Relaxed structures: Cu2S

Biaxial strain was applied to Cu2S in the (001) plane. Positive strain is tensile. The atoms and the rest of the lattice relaxed, so that the only stress is the imposed one.

Cu2S (I41/amd), relaxed in PBEsol (GPAW):
{"group": "I4_1/amd", "origin": 2, "cell": {"a": 6.855, "c": 3.788}, "sites": [["Cu", "8c", 0, 0, 0], ["S", "4b", 0, 0.25, 0.375]]}

Cu2S (I41/amd), +0.75% biaxial strain in the (001) plane, relaxed in PBEsol (GPAW):
{"group": "I4_1/amd", "origin": 2, "cell": {"a": 6.906, "c": 3.752}, "sites": [["Cu", "8c", 0, 0, 0], ["S", "4b", 0, 0.25, 0.375]]}

Cu2S (I41/amd), +1.5% biaxial strain in the (001) plane, relaxed in PBEsol (GPAW):
{"group": "I4_1/amd", "origin": 2, "cell": {"a": 6.957, "c": 3.716}, "sites": [["Cu", "8c", 0, 0, 0], ["S", "4b", 0, 0.25, 0.375]]}

Cu2S (I41/amd), +2.25% biaxial strain in the (001) plane, relaxed in PBEsol (GPAW):
{"group": "I4_1/amd", "origin": 2, "cell": {"a": 7.009, "c": 3.681}, "sites": [["Cu", "8c", 0, 0, 0], ["S", "4b", 0, 0.25, 0.375]]}

Cu2S (I41/amd), +2.25% biaxial strain in the (001) plane, other dimensions held, relaxed in PBEsol (GPAW):
{"group": "I4_1/amd", "origin": 2, "cell": {"a": 7.009, "c": 3.788}, "sites": [["Cu", "8c", 0, 0, 0], ["S", "4b", 0, 0.25, 0.375]]}
